Relaxed structures: Ta2S5

In Ta2S5, every Ta atom was replaced by Nb or Sb. Each began in the structure of Ta2S5, and the atoms and the lattice relaxed within its symmetry.

Nb2S5 (C2/m), unstable to distortion according to a learned potential, relaxed in PBEsol (VASP):
{"group": "C2/m", "cell": {"a": 14.348, "b": 4.793, "c": 4.958, "beta": 91.05}, "sites": [["Nb", "4i", 0.1605, 0, 0.9133], ["S", "2a", 0, 0, 0], ["S", "4i", 0.1546, 0, 0.4743], ["S", "4i", 0.168, 0.5, 0.0181]]}

Sb2S5 (C2/m), unstable to distortion according to a learned potential, relaxed in PBEsol (VASP):
{"group": "C2/m", "cell": {"a": 10.898, "b": 5.306, "c": 6.21, "beta": 117.16}, "sites": [["S", "2a", 0, 0, 0], ["S", "4i", 0.1219, 0.5, 0.4355], ["S", "4i", 0.2148, 0, 0.9786], ["Sb", "4i", 0.1436, 0, 0.5196]]}
